Relaxed structures: Mg2Zn3STe4

Biaxial strain was applied to Mg2Zn3STe4 in the (11-20) plane. Positive strain is tensile. Indices refer to the conventional cell of the ordered crystal (R3m). The atoms and the rest of the lattice relaxed, so that the only stress is the imposed one.

Mg2Zn3STe4 (R3m), +0.5% biaxial strain in the (11-20) plane, relaxed in r2SCAN:
{"group": "Cm", "cell": {"a": 7.502, "b": 4.294, "c": 17.874, "beta": 98.04}, "sites": [["Mg", "2a", 0.2958, 0, 0.889], ["Mg", "2a", 0.4039, 0.5, 0.7132], ["S", "2a", 0.4508, 0.5, 0.8521], ["Te", "2a", 0.0507, 0.5, 0.6501], ["Te", "2a", 0.1503, 0, 0.4497], ["Te", "2a", 0.2502, 0.5, 0.2491], ["Te", "2a", 0.3499, 0, 0.0479], ["Zn", "2a", 0.0994, 0, 0.2996], ["Zn", "2a", 0.1995, 0.5, 0.0993], ["Zn", "2a", 0.4995, 0, 0.5001]]}

Mg2Zn3STe4 (R3m), +0.5% biaxial strain in the (11-20) plane, relaxed in PBEsol:
{"group": "Cm", "cell": {"a": 7.455, "b": 4.266, "c": 17.763, "beta": 98.04}, "sites": [["Mg", "2a", 0.096, 0, 0.2866], ["Mg", "2a", 0.2041, 0.5, 0.1108], ["S", "2a", 0.0488, 0, 0.1471], ["Te", "2a", 0.1497, 0.5, 0.9513], ["Te", "2a", 0.2498, 0, 0.7508], ["Te", "2a", 0.3499, 0.5, 0.5508], ["Te", "2a", 0.4496, 0, 0.3511], ["Zn", "2a", 0.0009, 0.5, 0.5007], ["Zn", "2a", 0.3004, 0, 0.9004], ["Zn", "2a", 0.4007, 0.5, 0.7006]]}

Mg2Zn3STe4 (R3m), +1% biaxial strain in the (11-20) plane, relaxed in r2SCAN:
{"group": "Cm", "cell": {"a": 7.539, "b": 4.279, "c": 17.963, "beta": 98.04}, "sites": [["Mg", "2a", 0.0967, 0, 0.2868], ["Mg", "2a", 0.2046, 0.5, 0.1108], ["S", "2a", 0.0492, 0, 0.1483], ["Te", "2a", 0.1495, 0.5, 0.9521], ["Te", "2a", 0.2494, 0, 0.751], ["Te", "2a", 0.3494, 0.5, 0.5504], ["Te", "2a", 0.4488, 0, 0.3501], ["Zn", "2a", 0.001, 0.5, 0.4998], ["Zn", "2a", 0.3007, 0, 0.9005], ["Zn", "2a", 0.4009, 0.5, 0.7002]]}

Mg2Zn3STe4 (R3m), +1% biaxial strain in the (11-20) plane, relaxed in PBEsol:
{"group": "Cm", "cell": {"a": 7.492, "b": 4.25, "c": 17.851, "beta": 98.04}, "sites": [["Mg", "2a", 0.0966, 0, 0.2867], ["Mg", "2a", 0.2045, 0.5, 0.1105], ["S", "2a", 0.0487, 0, 0.1475], ["Te", "2a", 0.149, 0.5, 0.9512], ["Te", "2a", 0.2493, 0, 0.7508], ["Te", "2a", 0.3496, 0.5, 0.5509], ["Te", "2a", 0.4491, 0, 0.3513], ["Zn", "2a", 0.0015, 0.5, 0.5006], ["Zn", "2a", 0.3006, 0, 0.9001], ["Zn", "2a", 0.4011, 0.5, 0.7004]]}

Mg2Zn3STe4 (R3m), +1.5% biaxial strain in the (11-20) plane, relaxed in r2SCAN:
{"group": "Cm", "cell": {"a": 7.576, "b": 4.265, "c": 18.052, "beta": 98.04}, "sites": [["Mg", "2a", 0.0972, 0, 0.2869], ["Mg", "2a", 0.2049, 0.5, 0.1106], ["S", "2a", 0.0492, 0, 0.1486], ["Te", "2a", 0.1489, 0.5, 0.952], ["Te", "2a", 0.249, 0, 0.751], ["Te", "2a", 0.3491, 0.5, 0.5506], ["Te", "2a", 0.4483, 0, 0.3503], ["Zn", "2a", 0.0014, 0.5, 0.4997], ["Zn", "2a", 0.3008, 0, 0.9002], ["Zn", "2a", 0.4012, 0.5, 0.7]]}

Mg2Zn3STe4 (R3m), +1.5% biaxial strain in the (11-20) plane, relaxed in PBEsol:
{"group": "Cm", "cell": {"a": 7.529, "b": 4.235, "c": 17.94, "beta": 98.04}, "sites": [["Mg", "2a", 0.0972, 0, 0.2868], ["Mg", "2a", 0.205, 0.5, 0.1103], ["S", "2a", 0.0487, 0, 0.1478], ["Te", "2a", 0.1483, 0.5, 0.9512], ["Te", "2a", 0.2488, 0, 0.7509], ["Te", "2a", 0.3493, 0.5, 0.551], ["Te", "2a", 0.4486, 0, 0.3516], ["Zn", "2a", 0.002, 0.5, 0.5005], ["Zn", "2a", 0.3006, 0, 0.8998], ["Zn", "2a", 0.4014, 0.5, 0.7002]]}

Mg2Zn3STe4 (R3m), +1.5% biaxial strain in the (11-20) plane, other dimensions held, relaxed in r2SCAN:
{"group": "Cm", "cell": {"a": 7.576, "b": 4.31, "c": 18.052, "beta": 98.04}, "sites": [["Mg", "2a", 0.2957, 0, 0.8892], ["Mg", "2a", 0.4033, 0.5, 0.7129], ["S", "2a", 0.4506, 0.5, 0.8514], ["Te", "2a", 0.051, 0.5, 0.6499], ["Te", "2a", 0.1505, 0, 0.4496], ["Te", "2a", 0.2505, 0.5, 0.2492], ["Te", "2a", 0.3504, 0, 0.0482], ["Zn", "2a", 0.0993, 0, 0.2998], ["Zn", "2a", 0.1995, 0.5, 0.0996], ["Zn", "2a", 0.4992, 0, 0.5001]]}

Mg2Zn3STe4 (R3m), +1.5% biaxial strain in the (11-20) plane, other dimensions held, relaxed in PBEsol:
{"group": "Cm", "cell": {"a": 7.529, "b": 4.283, "c": 17.94, "beta": 98.04}, "sites": [["Mg", "2a", 0.0966, 0, 0.287], ["Mg", "2a", 0.2043, 0.5, 0.1105], ["S", "2a", 0.049, 0, 0.1478], ["Te", "2a", 0.1492, 0.5, 0.9509], ["Te", "2a", 0.2494, 0, 0.7507], ["Te", "2a", 0.3497, 0.5, 0.5508], ["Te", "2a", 0.4494, 0, 0.3513], ["Zn", "2a", 0.0012, 0.5, 0.5007], ["Zn", "2a", 0.3004, 0, 0.9], ["Zn", "2a", 0.4008, 0.5, 0.7003]]}
